Relaxed structures: SnSSe

One point defect at a time was put into strained SnSSe: Se vacancy; Se interstitial. The perfect cell has 24 atoms. Its lattice was held, and the atoms relaxed.

SnSSe (P21/m), under +1.6% of biaxial strain in the (100) plane ({0001} on the underlying hexagonal axes), relaxed in PBE+D3(BJ) (VASP):
{"group": "P2_1/m", "cell": {"a": 5.821, "b": 3.818, "c": 6.596, "beta": 90.48}, "sites": [["S", "2e", 0.2485, 0.25, 0.5815], ["Se", "2e", 0.2724, 0.75, 0.0882], ["Sn", "2e", 0.0048, 0.75, 0.7454]]}

A neutral Se vacancy in SnSSe (P21/m), under +1.6% of biaxial strain in the (100) plane ({0001} on the underlying hexagonal axes), 24-atom cell, relaxed in PBE+D3(BJ) (VASP):
23
Lattice="0 6.5434 -5.8251 0 6.6495 5.8163 7.6353 -0.053 -5.8207" pbc="T T T"
Se 6.66 7.104 -7.461
Se 2.828 7.075 -7.385
Sn 6.452 4.817 -6.143
Sn 2.818 4.845 -5.774
Sn 4.819 8.216 -5.815
Sn 6.727 11.442 -5.778
S 6.684 2.808 -4.478
S 2.86 9.404 -4.483
Se 4.888 5.991 -4.268
S 3.078 2.84 -4.238
Se 0.954 6.039 -4.167
S 6.466 9.436 -4.243
S 4.939 3.772 -1.559
Se 6.717 7.128 -1.564
Se 2.884 7.157 -1.641
S 4.605 10.369 -1.564
S 0.954 3.916 -1.437
S 0.954 10.255 -1.244
Sn 3.092 4.87 -0.322
Sn 0.954 1.699 0.024
Sn 4.725 8.269 0.006
Sn 0.954 8.152 0.44
Se 4.657 6.044 1.553

A neutral Se interstitial in SnSSe (P21/m), under +1.6% of biaxial strain in the (100) plane ({0001} on the underlying hexagonal axes), 24-atom cell, relaxed in PBE+D3(BJ) (VASP):
25
Lattice="0 6.5434 -5.8251 0 6.6495 5.8163 7.6353 -0.053 -5.8207" pbc="T T T"
Se 6.581 7.043 -7.4
Se 2.787 7.204 -7.337
Sn 4.713 8.271 -5.876
Sn 6.669 4.866 -5.812
Sn 6.541 11.462 -5.816
Sn 2.787 5.025 -5.384
S 2.787 2.664 -4.351
S 6.644 2.677 -4.373
S 2.787 9.291 -4.436
S 6.565 9.274 -4.377
Se 0.765 6.034 -4.155
Se 4.809 6.034 -4.155
Se 2.787 10.557 -1.884
Se 6.628 7.096 -1.579
Se 2.787 7.206 -1.57
S 0.43 10.201 -1.586
S 5.144 10.201 -1.586
S 0.9 3.876 -1.471
S 4.674 3.876 -1.471
Sn 0.861 1.727 -0.051
Sn 2.787 4.941 -0.054
Sn 0.838 8.256 0.038
Sn 4.735 8.256 0.038
Se 0.901 6.029 1.618
Se 4.673 6.029 1.618
